Relaxed structures: Ti2Fe3Al

In Ti2Fe3Al, every Ti atom was replaced by Mn, Mo or Ta. Each began in the structure of Ti2Fe3Al, and the atoms and the lattice relaxed within its symmetry.

Ti2Fe3Al (P4/mmm), relaxed in PBEsol (GPAW):
{"group": "P4/mmm", "cell": {"a": 2.908, "c": 8.639}, "sites": [["Al", "1b", 0, 0, 0.5], ["Fe", "1c", 0.5, 0.5, 0], ["Fe", "2h", 0.5, 0.5, 0.3337], ["Ti", "2g", 0, 0, 0.1719]]}

Mo2Fe3Al (P4/mmm), spin-polarized, relaxed in r2SCAN (VASP) (doubtful):
{"group": "P4/mmm", "cell": {"a": 2.95, "c": 8.852}, "sites": [["Al", "1b", 0, 0, 0.5], ["Fe", "1c", 0.5, 0.5, 0], ["Fe", "2h", 0.5, 0.5, 0.335], ["Mo", "2g", 0, 0, 0.1764]]}

Ta2Fe3Al (P4/mmm), spin-polarized, relaxed in r2SCAN (VASP):
{"group": "P4/mmm", "cell": {"a": 2.986, "c": 8.991}, "sites": [["Al", "1b", 0, 0, 0.5], ["Fe", "1c", 0.5, 0.5, 0], ["Fe", "2h", 0.5, 0.5, 0.3391], ["Ta", "2g", 0, 0, 0.1772]]}

Mn2Fe3Al (P4/mmm), held on the lattice of Ti2Fe3Al, spin-polarized, relaxed in PBEsol (GPAW):
{"group": "P4/mmm", "cell": {"a": 2.908, "c": 8.639}, "sites": [["Al", "1b", 0, 0, 0.5], ["Fe", "1c", 0.5, 0.5, 0], ["Fe", "2h", 0.5, 0.5, 0.321], ["Mn", "2g", 0, 0, 0.1646]]}

Mn2Fe3Al (P4/mmm), held on the lattice of Ti2Fe3Al, spin-polarized, relaxed in r2SCAN (VASP) (doubtful):
{"group": "P4/mmm", "cell": {"a": 2.915, "c": 8.676}, "sites": [["Al", "1b", 0, 0, 0.5], ["Fe", "1c", 0.5, 0.5, 0], ["Fe", "2h", 0.5, 0.5, 0.3367], ["Mn", "2g", 0, 0, 0.173]]}
